Al4SnC2Se (P-6m2)

This crystal was derived from Sc4SnC2Se (P-6m2) by replacing Sc by Al.

We optimised the atoms and lattice with plane-wave r2SCAN in VASP, keeping the symmetry. For comparison we relaxed it with the machine-learned potential PET-OMat-S.

Computing times, on virtual CPUs of a shared Intel Xeon server
Method | k-points | One run
r2SCAN (VASP) | 13×13×3 | not given
r2SCAN (GPAW) | 13×13×3 | 91 s on 4 CPUs
rSCAN (GPAW) | 13×13×3 | 2.7 min on 2 CPUs
MN15-L (VASP) | 13×13×3 | not given
HSE06 (VASP) | 14×14×4 | not given
PET-OMat-S | n/a | under 1 s on 1 CPU
One run is the wall time to compute the 8-atom cell from scratch, at fixed geometry with those k-points, plus any analysis of its bands, orbitals and charges, which differs between methods. HSE06 (VASP) takes its exact exchange from every second k-point along each axis.

The formation energy's elemental references include diamond-cubic C. The density of states is a broadened average over interpolated bands, and can be 20% or more from the value at the Fermi level itself.

The crystal is hexagonal (P-6m2). Its primitive cell in fractional coordinates:
a, b, c = 3.226, 3.226, 12.441 Å; α, β, γ = 90°, 90°, 120°
C 0.6667 0.3333 0.2713
C 0.6667 0.3333 0.7287
Al 0 0 0.3549
Al 0 0 0.6451
Al 0.3333 0.6667 0.1907
Al 0.3333 0.6667 0.8093
Se 0.3333 0.6667 0.5
Sn 0 0 0

Method | Formation energy (eV/atom) | Volume per atom (Å³) | Bulk modulus (GPa) | Density of states at E_F (states/eV per atom)
r2SCAN | −0.149 | 14.01 | n/a | 0.12
PET-OMat-S | −0.085 | 14.26 | 120 | n/a

It has no band gap in r2SCAN. It has none in HSE06 either. RPA@r2SCAN in the program VASP has no result, as it didn't converge within the allowed steps.

At 0 K, PET-OMat-S finds no imaginary vibration in a supercell of 32 atoms.